Relaxed structures: CoPd2Ni

Films of CoPd2Ni with (11-20) faces were cut to different thicknesses. Each has the bulk's composition, and bare surfaces. The in-plane lattice was held at the bulk's, and all atoms relaxed.

CoPd2Ni (R3m), spin-polarized, relaxed in r2SCAN:
{"group": "R3m", "cell": {"a": 2.665, "c": 51.089}, "sites": [["Co", "3a", 0, 0, 0.3763], ["Co", "3a", 0, 0, 0.6256], ["Ni", "3a", 0, 0, 0.1266], ["Ni", "3a", 0, 0, 0.4968], ["Pd", "3a", 0, 0, 0.0011], ["Pd", "3a", 0, 0, 0.2512], ["Pd", "3a", 0, 0, 0.7513], ["Pd", "3a", 0, 0, 0.8712]]}

The (11-20) surface of CoPd2Ni (R3m), 4.0 Å film, spin-polarized, relaxed in PBEsol:
24
Lattice="16.9005 0 0 -0.4136 4.5608 0 0 0 15.644" pbc="T T F"
Pd 3.997 1.101 6.466
Pd 16.659 2.245 6.479
Pd 6.247 2.956 6.475
Pd 12.365 3.396 6.486
Ni 8.578 0.075 6.714
Co 14.691 0.541 6.726
Ni 10.315 1.711 6.704
Co 1.753 3.941 6.723
Pd 6.352 0.678 7.822
Pd 12.51 1.11 7.822
Co 1.925 1.701 7.822
Ni 8.329 2.356 7.822
Co 14.493 2.801 7.822
Pd 3.927 3.387 7.822
Ni 10.187 3.962 7.822
Pd 16.465 4.524 7.822
Ni 8.578 0.075 8.93
Co 14.691 0.541 8.918
Ni 10.315 1.711 8.94
Co 1.753 3.941 8.921
Pd 3.997 1.101 9.178
Pd 16.659 2.245 9.165
Pd 6.247 2.956 9.169
Pd 12.365 3.396 9.158

The (11-20) surface of CoPd2Ni (R3m), 4.0 Å film, spin-polarized, relaxed in r2SCAN:
24
Lattice="17.1002 0.0062 0 -0.4169 4.5964 0 0 0 15.644" pbc="T T F"
Pd 16.845 2.275 6.434
Pd 4.003 1.127 6.47
Pd 6.354 3.023 6.471
Pd 12.536 3.398 6.475
Ni 8.679 0.09 6.714
Co 14.877 0.557 6.689
Ni 10.453 1.712 6.703
Co 1.752 3.957 6.691
Pd 6.429 0.727 7.822
Pd 12.668 1.079 7.822
Co 1.9 1.743 7.822
Ni 8.446 2.358 7.822
Co 14.692 2.793 7.822
Pd 3.961 3.446 7.822
Ni 10.308 3.945 7.822
Pd 16.656 4.572 7.822
Ni 8.679 0.09 8.93
Ni 10.453 1.712 8.941
Co 14.877 0.557 8.955
Co 1.752 3.957 8.953
Pd 4.003 1.127 9.174
Pd 16.845 2.275 9.21
Pd 6.354 3.023 9.173
Pd 12.536 3.398 9.17

The (11-20) surface of CoPd2Ni (R3m), 5.3 Å film, spin-polarized, relaxed in PBEsol:
32
Lattice="16.9005 0 0 -0.4136 4.5608 0 0 0 16.966" pbc="T T F"
Pd 4 1.062 6.424
Pd 6.255 2.966 6.431
Pd 16.674 2.232 6.466
Pd 12.363 3.414 6.457
Ni 8.566 0.1 6.795
Co 14.695 0.551 6.847
Ni 10.317 1.707 6.838
Co 1.739 3.931 6.829
Pd 3.916 3.36 7.747
Pd 6.366 0.688 7.762
Pd 12.515 1.119 7.777
Co 1.97 1.668 7.796
Ni 8.316 2.395 7.82
Co 14.483 2.817 7.78
Ni 10.156 3.964 7.768
Pd 16.464 4.512 7.773
Ni 8.523 0.114 9.146
Co 14.689 0.537 9.186
Pd 4.123 1.079 9.219
Ni 10.363 1.683 9.198
Pd 16.671 2.231 9.193
Pd 6.16 2.969 9.204
Pd 12.308 3.4 9.189
Co 1.763 3.949 9.17
Co 1.946 1.651 10.137
Co 14.488 2.832 10.119
Ni 10.11 3.988 10.128
Ni 8.359 2.38 10.171
Pd 6.462 0.686 10.535
Pd 12.57 1.134 10.509
Pd 3.794 3.342 10.542
Pd 16.467 4.512 10.5

The (11-20) surface of CoPd2Ni (R3m), 5.3 Å film, spin-polarized, relaxed in r2SCAN:
32
Lattice="17.1002 0.0062 0 -0.4169 4.5964 0 0 0 16.966" pbc="T T F"
Pd 4.047 1.026 6.397
Pd 16.862 2.252 6.422
Pd 6.36 3.002 6.397
Pd 12.466 3.486 6.427
Ni 8.676 0.116 6.74
Co 14.872 0.535 6.829
Ni 10.433 1.748 6.831
Co 1.756 3.953 6.824
Pd 6.464 0.69 7.742
Pd 3.97 3.35 7.741
Ni 10.275 4.009 7.743
Pd 12.672 1.174 7.783
Co 1.998 1.669 7.773
Ni 8.387 2.399 7.826
Co 14.666 2.863 7.752
Pd 16.664 4.557 7.782
Ni 8.595 0.101 9.14
Co 14.874 0.565 9.214
Pd 4.178 1.051 9.225
Ni 10.483 1.711 9.223
Pd 16.872 2.259 9.184
Pd 6.256 2.988 9.224
Pd 12.463 3.472 9.183
Co 1.789 3.967 9.193
Co 1.964 1.655 10.142
Co 14.663 2.833 10.137
Ni 10.225 4.046 10.135
Ni 8.468 2.415 10.226
Pd 12.675 1.188 10.539
Pd 16.653 4.55 10.544
Pd 6.568 0.703 10.569
Pd 3.839 3.324 10.569

The (11-20) surface of CoPd2Ni (R3m), 6.6 Å film, spin-polarized, relaxed in PBEsol:
40
Lattice="16.9005 0 0 -0.4136 4.5608 0 0 0 18.288" pbc="T T F"
Pd 3.977 1.085 6.437
Pd 16.655 2.245 6.482
Pd 6.289 2.945 6.45
Pd 12.348 3.411 6.478
Ni 8.597 0.076 6.817
Co 14.688 0.541 6.828
Ni 10.315 1.713 6.818
Co 1.726 3.944 6.818
Pd 6.375 0.662 7.73
Pd 3.921 3.378 7.718
Pd 12.508 1.124 7.756
Pd 16.46 4.526 7.76
Co 1.939 1.692 7.864
Ni 8.336 2.358 7.866
Co 14.486 2.818 7.865
Ni 10.164 3.97 7.869
Ni 8.563 0.068 9.144
Co 14.68 0.554 9.144
Pd 4.071 1.108 9.144
Ni 10.315 1.72 9.144
Pd 16.664 2.247 9.144
Pd 6.204 2.937 9.144
Pd 12.337 3.4 9.144
Co 1.793 3.928 9.144
Co 1.939 1.692 10.424
Ni 8.336 2.358 10.422
Co 14.486 2.818 10.423
Ni 10.164 3.97 10.419
Pd 12.508 1.124 10.532
Pd 16.46 4.526 10.528
Pd 6.375 0.662 10.558
Pd 3.921 3.378 10.57
Ni 8.597 0.076 11.472
Co 14.688 0.541 11.46
Ni 10.315 1.713 11.47
Co 1.726 3.944 11.47
Pd 16.655 2.245 11.806
Pd 6.289 2.945 11.838
Pd 12.348 3.411 11.81
Pd 3.977 1.085 11.851

The (11-20) surface of CoPd2Ni (R3m), 6.6 Å film, spin-polarized, relaxed in r2SCAN:
40
Lattice="17.1002 0.0062 0 -0.4169 4.5964 0 0 0 18.288" pbc="T T F"
Pd 4.018 1.054 6.413
Pd 16.862 2.248 6.43
Pd 6.411 2.96 6.412
Pd 12.459 3.488 6.448
Ni 8.71 0.068 6.732
Co 14.862 0.562 6.82
Ni 10.413 1.739 6.799
Co 1.748 3.948 6.81
Pd 6.48 0.655 7.696
Pd 12.648 1.187 7.741
Pd 3.981 3.37 7.7
Pd 16.648 4.552 7.75
Co 14.654 2.865 7.834
Ni 10.269 4.045 7.847
Co 1.969 1.682 7.863
Ni 8.437 2.379 7.864
Ni 8.633 0.084 9.144
Co 14.839 0.573 9.144
Pd 4.15 1.088 9.144
Ni 10.431 1.753 9.144
Pd 16.859 2.26 9.144
Pd 6.296 2.951 9.144
Pd 12.459 3.476 9.144
Co 1.817 3.977 9.144
Co 1.969 1.682 10.425
Ni 8.437 2.379 10.424
Ni 10.269 4.045 10.441
Pd 12.648 1.187 10.547
Co 14.654 2.865 10.454
Pd 16.648 4.552 10.538
Pd 6.48 0.655 10.592
Pd 3.981 3.37 10.588
Co 14.862 0.562 11.468
Ni 10.413 1.739 11.489
Co 1.748 3.948 11.478
Ni 8.71 0.068 11.556
Pd 12.459 3.488 11.84
Pd 4.018 1.054 11.875
Pd 16.862 2.248 11.858
Pd 6.411 2.96 11.876
